Monoclinic Rb6Mn2O7 from first principles

The starting structure is that of K6Ti2O7 (Pc), with Ti replaced by Mn, and K replaced by Rb.

VASP relaxed the atoms and the lattice in PBE+U, with PBE PAW potentials (O, Mn_pv, Rb_sv), a 520 eV cutoff, Gaussian smearing of 0.05 eV, U = 3.9 eV on Mn d and 4×3×3 k-points along the computed cell's own vectors. r2SCAN was run once at that geometry, with no U, from the same starting spins. The spins are collinear and spin–orbit coupling is left out, so no moment has an orbital part. An atom's moment is the part within a sphere round it, so the atoms' moments needn't add up to the cell's. In a test, such moments on V to Ni lay typically 0.2 to 0.4 μB from measured ordered moments. In a test, a search of spin orders like the one below ended with antiparallel spins for three in four known antiferromagnets, and with parallel ones for seven in eight ferromagnets.

Computing times, on virtual CPUs of a shared Intel Xeon server
Method | k-points | Work | Runs | Total CPU time
PBE+U (VASP) | 4×3×3 | 1 cell of 30 atoms, relaxed | 13 | 16 h
r2SCAN (VASP) | 4×3×3 | 1 cell of 30 atoms, fixed geometry | 1 | 2.8 h
A total includes any relaxation, mostly from another method's geometry, and further runs for band edges, spin states, other properties or references, whose cells and meshes can differ.

The PBE+U formation energy is against the pure elements, each relaxed by the same method but with no U on Mn. It includes the fitted corrections of Wang et al. (2021) that the Materials Project uses: −0.687 eV for each O and −1.668 eV for each Mn. In a test on known compounds, such values lay typically 0.05 eV per atom from measured enthalpies, and over 0.18 in one case of ten. It doesn't show whether the crystal is stable against other compounds.

Net spin moment of the 30-atom cell: PBE+U gives 0.00 μB, r2SCAN gives 0.00 μB
Formation energy: PBE+U gives −1.722 eV/atom
Volume: PBE+U gives 21.48 Å³ per atom

In PBE+U the state given has antiparallel spins that cancel, and a gap at the computed k-points. Its spins started with sizes of 5 μB on Mn. The crystal was first relaxed from a start with parallel spins, and two other patterns of signs were then tried at that geometry. The lower lay 5 meV per atom of Mn below the first state, so it was relaxed in its turn and is the one given. The first had parallel spins, with a net moment of 12.00 μB for this cell. So small a difference leaves the true order open. The relaxation kept the symmetry of the atoms and their starting spins. Any distortions of under 0.02 Å were then averaged out. The crystal started in the space group Pc and ended in P21/c. That change may belong to this one state at 0 K, and need not be seen in a sample.

The crystal is monoclinic (P21/c). Its 30-atom cell in fractional coordinates:
a, b, c = 6.965, 9.536, 11.694 Å; α, β, γ = 90°, 123.92°, 90°
O 0.266 0.9178 0.5139
O 0.8044 0.5403 0.7854
O 0.5529 0.3487 0.5527
O 0.266 0.0822 0.0139
O 0.0665 0.1513 0.165
O 0.8044 0.4597 0.2854
O 0.8149 0.9597 0.9323
O 0.8097 0.25 0.8589
O 0.8097 0.75 0.3589
O 0.3534 0.4178 0.7038
O 0.3534 0.5822 0.2038
O 0.5529 0.6513 0.0527
O 0.0665 0.8487 0.665
O 0.8149 0.0403 0.4323
Mn 0.9988 0.1076 0.9984
Mn 0.6205 0.6076 0.2193
Mn 0.9988 0.8924 0.4984
Mn 0.6205 0.3924 0.7193
Rb 0.3704 0.1027 0.7859
Rb 0.3704 0.8973 0.2859
Rb 0.1085 0.2264 0.4135
Rb 0.249 0.6027 0.4319
Rb 0.249 0.3973 0.9319
Rb 0.8945 0.4528 0.071
Rb 0.8945 0.5472 0.571
Rb 0.1085 0.7736 0.9135
Rb 0.5109 0.7264 0.8042
Rb 0.7249 0.0472 0.6467
Rb 0.7249 0.9528 0.1467
Rb 0.5109 0.2736 0.3042

Spin moments in μB, in the same order of atoms:
PBE+U: −0.04 0.04 0.03 −0.04 −0.03 0.04 −0.04 0.00 0.00 0.04 0.04 0.03 −0.03 −0.04 2.88 −2.88 2.88 −2.88 0.00 0.00 0.00 0.00 0.00 0.00 0.00 0.00 0.00 0.00 0.00 0.00
r2SCAN: 0.02 −0.02 −0.02 0.02 0.02 −0.02 0.02 0.00 0.00 −0.02 −0.02 −0.02 0.02 0.02 2.60 −2.60 2.60 −2.60 0.00 0.00 0.00 0.00 0.00 0.00 0.00 0.00 0.00 0.00 0.00 0.00